Relaxed structures: Al5BN3As3

In Al5BN3As3, one As atom in 12 (site 3 of 3) was replaced by Si, Se or Te. All runs used one cell of 48 atoms, in which the atoms and the lattice relaxed.

Al5BN3As3 (P3m1), relaxed in r2SCAN+SOC:
{"group": "P3m1", "cell": {"a": 3.421, "c": 17.334}, "sites": [["Al", "1a", 0, 0, 0.1634], ["Al", "1a", 0, 0, 0.4712], ["Al", "1a", 0, 0, 0.818], ["Al", "1c", "2/3", "1/3", 0.0263], ["Al", "1c", "2/3", "1/3", 0.6805], ["As", "1a", 0, 0, 0.3064], ["As", "1a", 0, 0, 0.6123], ["As", "1a", 0, 0, 0.9586], ["B", "1c", "2/3", "1/3", 0.3537], ["N", "1c", "2/3", "1/3", 0.1355], ["N", "1c", "2/3", "1/3", 0.4445], ["N", "1c", "2/3", "1/3", 0.7897]]}

Al5BN3As3 (P3m1), relaxed in HSE06:
{"group": "P3m1", "cell": {"a": 3.415, "c": 17.332}, "sites": [["Al", "1b", "1/3", "2/3", 0.1822], ["Al", "1b", "1/3", "2/3", 0.5288], ["Al", "1b", "1/3", "2/3", 0.8367], ["Al", "1c", "2/3", "1/3", 0.3193], ["Al", "1c", "2/3", "1/3", 0.9735], ["As", "1b", "1/3", "2/3", 0.0415], ["As", "1b", "1/3", "2/3", 0.3877], ["As", "1b", "1/3", "2/3", 0.6935], ["B", "1c", "2/3", "1/3", 0.6464], ["N", "1c", "2/3", "1/3", 0.2102], ["N", "1c", "2/3", "1/3", 0.5558], ["N", "1c", "2/3", "1/3", 0.8644]]}

Si substituting for As (site 3 of 3) in Al5BN3As3 (P3m1), 1 in 12, relaxed in r2SCAN:
{"group": "P3m1", "cell": {"a": 6.797, "c": 17.457}, "sites": [["Al", "1a", 0, 0, 0.1824], ["Al", "1a", 0, 0, 0.5291], ["Al", "1a", 0, 0, 0.8362], ["Al", "1b", "1/3", "2/3", 0.3193], ["Al", "1b", "1/3", "2/3", 0.9737], ["Al", "3d", 0.0001, 0.5001, 0.5294], ["Al", "3d", 0.3255, 0.1628, 0.9708], ["Al", "3d", 0.3345, 0.1672, 0.32], ["Al", "3d", 0.5003, 0.0005, 0.8352], ["Al", "3d", 0.5007, 0.0014, 0.1824], ["As", "1a", 0, 0, 0.3886], ["As", "1a", 0, 0, 0.6936], ["As", "3d", 0.0003, 0.5001, 0.6932], ["As", "3d", 0.0008, 0.5004, 0.3892], ["As", "3d", 0.5016, 0.0031, 0.0416], ["B", "1b", "1/3", "2/3", 0.6461], ["B", "3d", 0.333, 0.1665, 0.6463], ["N", "1b", "1/3", "2/3", 0.2108], ["N", "1b", "1/3", "2/3", 0.5557], ["N", "1b", "1/3", "2/3", 0.8647], ["N", "3d", 0.3332, 0.1666, 0.5558], ["N", "3d", 0.3354, 0.1677, 0.8625], ["N", "3d", 0.3361, 0.1681, 0.212], ["Si", "1a", 0, 0, 0.0444]]}

Si substituting for As (site 3 of 3) in Al5BN3As3 (P3m1), 1 in 12, relaxed in PBEsol:
{"group": "P3m1", "cell": {"a": 6.751, "c": 17.598}, "sites": [["Al", "1a", 0, 0, 0.1838], ["Al", "1a", 0, 0, 0.5305], ["Al", "1a", 0, 0, 0.8347], ["Al", "1b", "1/3", "2/3", 0.3186], ["Al", "1b", "1/3", "2/3", 0.9717], ["Al", "3d", 0, 0.5, 0.5305], ["Al", "3d", 0, 0.5, 0.8341], ["Al", "3d", 0.3251, 0.1626, 0.9685], ["Al", "3d", 0.3341, 0.167, 0.3195], ["Al", "3d", 0.5005, 0.001, 0.1835], ["As", "1a", 0, 0, 0.3905], ["As", "1a", 0, 0, 0.6931], ["As", "3d", 0.0004, 0.5002, 0.6929], ["As", "3d", 0.0009, 0.5005, 0.3906], ["As", "3d", 0.5017, 0.0035, 0.0426], ["B", "1b", "1/3", "2/3", 0.6461], ["B", "3d", 0.3332, 0.1666, 0.6464], ["N", "1b", "1/3", "2/3", 0.2106], ["N", "1b", "1/3", "2/3", 0.5565], ["N", "1b", "1/3", "2/3", 0.8634], ["N", "3d", 0.3334, 0.1667, 0.5567], ["N", "3d", 0.3351, 0.1676, 0.8609], ["N", "3d", 0.3357, 0.1678, 0.2119], ["Si", "1a", 0, 0, 0.0457]]}

Si substituting for As (site 3 of 3) in Al5BN3As3 (P3m1), 1 in 12, relaxed in r2SCAN+SOC:
{"group": "P3m1", "cell": {"a": 6.798, "c": 17.456}, "sites": [["Al", "1a", 0, 0, 0.1824], ["Al", "1a", 0, 0, 0.5291], ["Al", "1a", 0, 0, 0.8362], ["Al", "1b", "1/3", "2/3", 0.3194], ["Al", "1b", "1/3", "2/3", 0.9738], ["Al", "3d", 0.0001, 0.5001, 0.5293], ["Al", "3d", 0.3256, 0.1628, 0.9708], ["Al", "3d", 0.3345, 0.1672, 0.3201], ["Al", "3d", 0.5003, 0.0005, 0.8352], ["Al", "3d", 0.5007, 0.0014, 0.1824], ["As", "1a", 0, 0, 0.3886], ["As", "1a", 0, 0, 0.6936], ["As", "3d", 0.0003, 0.5001, 0.6932], ["As", "3d", 0.0008, 0.5004, 0.3891], ["As", "3d", 0.5016, 0.0031, 0.0417], ["B", "1b", "1/3", "2/3", 0.6461], ["B", "3d", 0.333, 0.1665, 0.6463], ["N", "1b", "1/3", "2/3", 0.2108], ["N", "1b", "1/3", "2/3", 0.5557], ["N", "1b", "1/3", "2/3", 0.8647], ["N", "3d", 0.3332, 0.1666, 0.5558], ["N", "3d", 0.3354, 0.1677, 0.8625], ["N", "3d", 0.3361, 0.1681, 0.212], ["Si", "1a", 0, 0, 0.0444]]}

Si substituting for As (site 3 of 3) in Al5BN3As3 (P3m1), 1 in 12, relaxed in HSE06:
{"group": "P3m1", "cell": {"a": 6.78, "c": 17.468}, "sites": [["Al", "1a", 0, 0, 0.1828], ["Al", "1a", 0, 0, 0.5291], ["Al", "1a", 0, 0, 0.8359], ["Al", "1b", "1/3", "2/3", 0.3192], ["Al", "1b", "1/3", "2/3", 0.9734], ["Al", "3d", 0.0001, 0.5001, 0.5294], ["Al", "3d", 0.3258, 0.1629, 0.9704], ["Al", "3d", 0.3345, 0.1672, 0.3199], ["Al", "3d", 0.5002, 0.0004, 0.8352], ["Al", "3d", 0.5007, 0.0013, 0.1828], ["As", "1a", 0, 0, 0.3887], ["As", "1a", 0, 0, 0.6933], ["As", "3d", 0.0003, 0.5002, 0.6931], ["As", "3d", 0.0008, 0.5004, 0.3892], ["As", "3d", 0.5015, 0.003, 0.0419], ["B", "1b", "1/3", "2/3", 0.6461], ["B", "3d", 0.3331, 0.1665, 0.6463], ["N", "1b", "1/3", "2/3", 0.2108], ["N", "1b", "1/3", "2/3", 0.556], ["N", "1b", "1/3", "2/3", 0.8645], ["N", "3d", 0.3333, 0.1666, 0.5561], ["N", "3d", 0.3351, 0.1676, 0.8622], ["N", "3d", 0.336, 0.168, 0.212], ["Si", "1a", 0, 0, 0.0447]]}

Se substituting for As (site 3 of 3) in Al5BN3As3 (P3m1), 1 in 12, relaxed in r2SCAN:
{"group": "P3m1", "cell": {"a": 6.859, "c": 17.341}, "sites": [["Al", "1a", 0, 0, 0.1902], ["Al", "1a", 0, 0, 0.5276], ["Al", "1a", 0, 0, 0.8353], ["Al", "1b", "1/3", "2/3", 0.3203], ["Al", "1b", "1/3", "2/3", 0.9721], ["Al", "3d", 0.0001, 0.5, 0.5285], ["Al", "3d", 0.0011, 0.5005, 0.1839], ["Al", "3d", 0.0013, 0.5006, 0.8357], ["Al", "3d", 0.3359, 0.1679, 0.3203], ["Al", "3d", 0.343, 0.1715, 0.9731], ["As", "1a", 0, 0, 0.3858], ["As", "1a", 0, 0, 0.6928], ["As", "3d", 0.0007, 0.5004, 0.3876], ["As", "3d", 0.0036, 0.5018, 0.0419], ["As", "3d", 0.5001, 0.0003, 0.693], ["B", "1b", "1/3", "2/3", 0.6459], ["B", "3d", 0.3331, 0.1665, 0.6456], ["N", "1b", "1/3", "2/3", 0.2107], ["N", "1b", "1/3", "2/3", 0.5554], ["N", "1b", "1/3", "2/3", 0.8635], ["N", "3d", 0.3314, 0.1657, 0.865], ["N", "3d", 0.3324, 0.1662, 0.2102], ["N", "3d", 0.3331, 0.1665, 0.5551], ["Se", "1a", 0, 0, 0.0414]]}

Se substituting for As (site 3 of 3) in Al5BN3As3 (P3m1), 1 in 12, relaxed in PBEsol:
{"group": "P3m1", "cell": {"a": 6.812, "c": 17.467}, "sites": [["Al", "1a", 0, 0, 0.1882], ["Al", "1a", 0, 0, 0.5299], ["Al", "1a", 0, 0, 0.8353], ["Al", "1b", "1/3", "2/3", 0.3184], ["Al", "1b", "1/3", "2/3", 0.9703], ["Al", "3d", 0.0001, 0.5001, 0.531], ["Al", "3d", 0.0008, 0.5004, 0.8357], ["Al", "3d", 0.0008, 0.5004, 0.1827], ["Al", "3d", 0.3367, 0.1683, 0.3183], ["Al", "3d", 0.3425, 0.1712, 0.9716], ["As", "1a", 0, 0, 0.3876], ["As", "1a", 0, 0, 0.6932], ["As", "3d", 0.0009, 0.5005, 0.3897], ["As", "3d", 0.004, 0.502, 0.0417], ["As", "3d", 0.5002, 0.0004, 0.6934], ["B", "1b", "1/3", "2/3", 0.6469], ["B", "3d", 0.3331, 0.1665, 0.6465], ["N", "1b", "1/3", "2/3", 0.2098], ["N", "1b", "1/3", "2/3", 0.5567], ["N", "1b", "1/3", "2/3", 0.8621], ["N", "3d", 0.3317, 0.1658, 0.8637], ["N", "3d", 0.3327, 0.1663, 0.2092], ["N", "3d", 0.3331, 0.1665, 0.5563], ["Se", "1a", 0, 0, 0.0419]]}

Se substituting for As (site 3 of 3) in Al5BN3As3 (P3m1), 1 in 12, relaxed in r2SCAN+SOC:
{"group": "P3m1", "cell": {"a": 6.859, "c": 17.335}, "sites": [["Al", "1a", 0, 0, 0.1903], ["Al", "1a", 0, 0, 0.5275], ["Al", "1a", 0, 0, 0.8352], ["Al", "1b", "1/3", "2/3", 0.3204], ["Al", "1b", "1/3", "2/3", 0.9721], ["Al", "3d", 0.0001, 0.5, 0.5283], ["Al", "3d", 0.0011, 0.5006, 0.1839], ["Al", "3d", 0.0013, 0.5006, 0.8357], ["Al", "3d", 0.3359, 0.1679, 0.3204], ["Al", "3d", 0.3429, 0.1715, 0.9731], ["As", "1a", 0, 0, 0.3857], ["As", "1a", 0, 0, 0.6928], ["As", "3d", 0.0007, 0.5003, 0.3876], ["As", "3d", 0.0035, 0.5017, 0.0419], ["As", "3d", 0.5001, 0.0003, 0.693], ["B", "1b", "1/3", "2/3", 0.6459], ["B", "3d", 0.3331, 0.1665, 0.6456], ["N", "1b", "1/3", "2/3", 0.2107], ["N", "1b", "1/3", "2/3", 0.5553], ["N", "1b", "1/3", "2/3", 0.8635], ["N", "3d", 0.3314, 0.1657, 0.865], ["N", "3d", 0.3323, 0.1662, 0.2102], ["N", "3d", 0.3331, 0.1665, 0.555], ["Se", "1a", 0, 0, 0.0414]]}

Se substituting for As (site 3 of 3) in Al5BN3As3 (P3m1), 1 in 12, relaxed in HSE06:
{"group": "P3m1", "cell": {"a": 6.846, "c": 17.342}, "sites": [["Al", "1a", 0, 0, 0.1909], ["Al", "1a", 0, 0, 0.5272], ["Al", "1a", 0, 0, 0.8352], ["Al", "1b", "1/3", "2/3", 0.3203], ["Al", "1b", "1/3", "2/3", 0.9716], ["Al", "3d", 0.0001, 0.5, 0.5283], ["Al", "3d", 0.0011, 0.5006, 0.1844], ["Al", "3d", 0.0011, 0.5006, 0.8357], ["Al", "3d", 0.3364, 0.1682, 0.3203], ["Al", "3d", 0.3427, 0.1714, 0.9727], ["As", "1a", 0, 0, 0.3853], ["As", "1a", 0, 0, 0.6926], ["As", "3d", 0.0008, 0.5004, 0.3877], ["As", "3d", 0.0037, 0.5018, 0.042], ["As", "3d", 0.5002, 0.0003, 0.6928], ["B", "1b", "1/3", "2/3", 0.646], ["B", "3d", 0.333, 0.1665, 0.6457], ["N", "1b", "1/3", "2/3", 0.2107], ["N", "1b", "1/3", "2/3", 0.5557], ["N", "1b", "1/3", "2/3", 0.8632], ["N", "3d", 0.3315, 0.1657, 0.8648], ["N", "3d", 0.3325, 0.1662, 0.2102], ["N", "3d", 0.333, 0.1665, 0.5553], ["Se", "1a", 0, 0, 0.0414]]}

Te substituting for As (site 3 of 3) in Al5BN3As3 (P3m1), 1 in 12, relaxed in r2SCAN:
{"group": "P3m1", "cell": {"a": 6.782, "c": 17.647}, "sites": [["Al", "1a", 0, 0, 0.1836], ["Al", "1a", 0, 0, 0.532], ["Al", "1a", 0, 0, 0.8337], ["Al", "1b", "1/3", "2/3", 0.3234], ["Al", "1b", "1/3", "2/3", 0.9753], ["Al", "3d", 0.0037, 0.5018, 0.1861], ["Al", "3d", 0.3305, 0.1653, 0.3211], ["Al", "3d", 0.4006, 0.2003, 0.9636], ["Al", "3d", 0.5003, 0.0006, 0.5301], ["Al", "3d", 0.501, 0.002, 0.8331], ["As", "1a", 0, 0, 0.3918], ["As", "1a", 0, 0, 0.6917], ["As", "3d", 0.0011, 0.5005, 0.692], ["As", "3d", 0.0053, 0.5026, 0.0502], ["As", "3d", 0.5012, 0.0025, 0.3906], ["B", "1b", "1/3", "2/3", 0.6448], ["B", "3d", 0.333, 0.1665, 0.6455], ["N", "1b", "1/3", "2/3", 0.2171], ["N", "1b", "1/3", "2/3", 0.555], ["N", "1b", "1/3", "2/3", 0.8662], ["N", "3d", 0.3267, 0.1634, 0.8578], ["N", "3d", 0.3305, 0.1653, 0.2138], ["N", "3d", 0.3345, 0.1672, 0.5556], ["Te", "1a", 0, 0, 0.027]]}

Te substituting for As (site 3 of 3) in Al5BN3As3 (P3m1), 1 in 12, relaxed in PBEsol:
{"group": "P3m1", "cell": {"a": 6.744, "c": 17.757}, "sites": [["Al", "1a", 0, 0, 0.1849], ["Al", "1a", 0, 0, 0.5329], ["Al", "1a", 0, 0, 0.8326], ["Al", "1b", "1/3", "2/3", 0.3234], ["Al", "1b", "1/3", "2/3", 0.9725], ["Al", "3d", 0.0033, 0.5017, 0.1878], ["Al", "3d", 0.3291, 0.1646, 0.3208], ["Al", "3d", 0.4013, 0.2007, 0.962], ["Al", "3d", 0.5003, 0.0006, 0.5305], ["Al", "3d", 0.5004, 0.0009, 0.8318], ["As", "1a", 0, 0, 0.3937], ["As", "1a", 0, 0, 0.6916], ["As", "3d", 0.001, 0.5005, 0.6916], ["As", "3d", 0.007, 0.5035, 0.0512], ["As", "3d", 0.5016, 0.0033, 0.3916], ["B", "1b", "1/3", "2/3", 0.6447], ["B", "3d", 0.3331, 0.1666, 0.6455], ["N", "1b", "1/3", "2/3", 0.2174], ["N", "1b", "1/3", "2/3", 0.5556], ["N", "1b", "1/3", "2/3", 0.8644], ["N", "3d", 0.3271, 0.1635, 0.8568], ["N", "3d", 0.3307, 0.1653, 0.2137], ["N", "3d", 0.3345, 0.1673, 0.5563], ["Te", "1a", 0, 0, 0.0276]]}

Te substituting for As (site 3 of 3) in Al5BN3As3 (P3m1), 1 in 12, relaxed in r2SCAN+SOC:
{"group": "P3m1", "cell": {"a": 6.783, "c": 17.647}, "sites": [["Al", "1a", 0, 0, 0.1836], ["Al", "1a", 0, 0, 0.532], ["Al", "1a", 0, 0, 0.8336], ["Al", "1b", "1/3", "2/3", 0.3235], ["Al", "1b", "1/3", "2/3", 0.9753], ["Al", "3d", 0.0036, 0.5018, 0.1863], ["Al", "3d", 0.3303, 0.1651, 0.3212], ["Al", "3d", 0.4009, 0.2004, 0.9635], ["Al", "3d", 0.5003, 0.0006, 0.53], ["Al", "3d", 0.5009, 0.0019, 0.8331], ["As", "1a", 0, 0, 0.392], ["As", "1a", 0, 0, 0.6917], ["As", "3d", 0.0011, 0.5005, 0.6919], ["As", "3d", 0.0053, 0.5026, 0.0503], ["As", "3d", 0.5012, 0.0025, 0.3905], ["B", "1b", "1/3", "2/3", 0.6447], ["B", "3d", 0.333, 0.1665, 0.6454], ["N", "1b", "1/3", "2/3", 0.2172], ["N", "1b", "1/3", "2/3", 0.5549], ["N", "1b", "1/3", "2/3", 0.8662], ["N", "3d", 0.3268, 0.1634, 0.8578], ["N", "3d", 0.3306, 0.1653, 0.2139], ["N", "3d", 0.3344, 0.1672, 0.5555], ["Te", "1a", 0, 0, 0.027]]}

Te substituting for As (site 3 of 3) in Al5BN3As3 (P3m1), 1 in 12, relaxed in HSE06:
{"group": "P3m1", "cell": {"a": 6.766, "c": 17.65}, "sites": [["Al", "1a", 0, 0, 0.1829], ["Al", "1a", 0, 0, 0.5322], ["Al", "1a", 0, 0, 0.834], ["Al", "1b", "1/3", "2/3", 0.3233], ["Al", "1b", "1/3", "2/3", 0.9752], ["Al", "3d", 0.0041, 0.502, 0.1862], ["Al", "3d", 0.3297, 0.1648, 0.3208], ["Al", "3d", 0.4, 0.2, 0.9636], ["Al", "3d", 0.5003, 0.0006, 0.5301], ["Al", "3d", 0.501, 0.0021, 0.8331], ["As", "1a", 0, 0, 0.3923], ["As", "1a", 0, 0, 0.6917], ["As", "3d", 0.0011, 0.5005, 0.6918], ["As", "3d", 0.0047, 0.5024, 0.0504], ["As", "3d", 0.5015, 0.0029, 0.3905], ["B", "1b", "1/3", "2/3", 0.6448], ["B", "3d", 0.333, 0.1665, 0.6455], ["N", "1b", "1/3", "2/3", 0.2172], ["N", "1b", "1/3", "2/3", 0.5552], ["N", "1b", "1/3", "2/3", 0.8662], ["N", "3d", 0.327, 0.1635, 0.8578], ["N", "3d", 0.3303, 0.1651, 0.2137], ["N", "3d", 0.3344, 0.1672, 0.5559], ["Te", "1a", 0, 0, 0.0267]]}
